Relaxed structures: Co3Zn

In Co3Zn, every Co atom was replaced by Fe, Ru or Ir. Each began in the structure of Co3Zn, and the atoms and the lattice relaxed within its symmetry.

Co3Zn (P-6m2), spin-polarized, relaxed in HSE12:
{"group": "P-6m2", "cell": {"a": 2.588, "c": 8.553}, "sites": [["Co", "1a", 0, 0, 0], ["Co", "2h", "1/3", "2/3", 0.2433], ["Zn", "1b", 0, 0, 0.5]]}

Fe3Zn (P-6m2), relaxed in PBEsol:
{"group": "P-6m2", "cell": {"a": 2.474, "c": 7.981}, "sites": [["Fe", "1a", 0, 0, 0], ["Fe", "2h", "1/3", "2/3", 0.2316], ["Zn", "1b", 0, 0, 0.5]]}

Fe3Zn (P-6m2), relaxed in HSE12:
{"group": "P-6m2", "cell": {"a": 2.505, "c": 8.144}, "sites": [["Fe", "1a", 0, 0, 0], ["Fe", "2h", "1/3", "2/3", 0.2376], ["Zn", "1b", 0, 0, 0.5]]}

Ru3Zn (P-6m2), relaxed in PBEsol:
{"group": "P-6m2", "cell": {"a": 2.698, "c": 8.504}, "sites": [["Ru", "1a", 0, 0, 0], ["Ru", "2h", "1/3", "2/3", 0.2428], ["Zn", "1b", 0, 0, 0.5]]}

Ru3Zn (P-6m2), relaxed in HSE12:
{"group": "P-6m2", "cell": {"a": 2.691, "c": 8.514}, "sites": [["Ru", "1a", 0, 0, 0], ["Ru", "2h", "1/3", "2/3", 0.2398], ["Zn", "1b", 0, 0, 0.5]]}

Ir3Zn (P-6m2), relaxed in HSE06:
{"group": "P-6m2", "cell": {"a": 2.721, "c": 8.682}, "sites": [["Ir", "1a", 0, 0, 0], ["Ir", "2h", "1/3", "2/3", 0.2529], ["Zn", "1b", 0, 0, 0.5]]}

Ir3Zn (P-6m2), relaxed in HSE12:
{"group": "P-6m2", "cell": {"a": 2.716, "c": 8.675}, "sites": [["Ir", "1a", 0, 0, 0], ["Ir", "2h", "1/3", "2/3", 0.2533], ["Zn", "1b", 0, 0, 0.5]]}

Ir3Zn (P-6m2), held on the lattice of Co3Zn, relaxed in r2SCAN:
{"group": "P-6m2", "cell": {"a": 2.525, "c": 8.216}, "sites": [["Ir", "1a", 0, 0, 0], ["Ir", "2h", "1/3", "2/3", 0.2598], ["Zn", "1b", 0, 0, 0.5]]}

Ir3Zn (P-6m2), held on the lattice of Co3Zn, relaxed in PBEsol:
{"group": "P-6m2", "cell": {"a": 2.503, "c": 8.034}, "sites": [["Ir", "1a", 0, 0, 0], ["Ir", "2h", "1/3", "2/3", 0.2605], ["Zn", "1b", 0, 0, 0.5]]}

Ir3Zn (P-6m2), held on the lattice of Co3Zn, relaxed in HSE12:
{"group": "P-6m2", "cell": {"a": 2.588, "c": 8.553}, "sites": [["Ir", "1a", 0, 0, 0], ["Ir", "2h", "1/3", "2/3", 0.2565], ["Zn", "1b", 0, 0, 0.5]]}
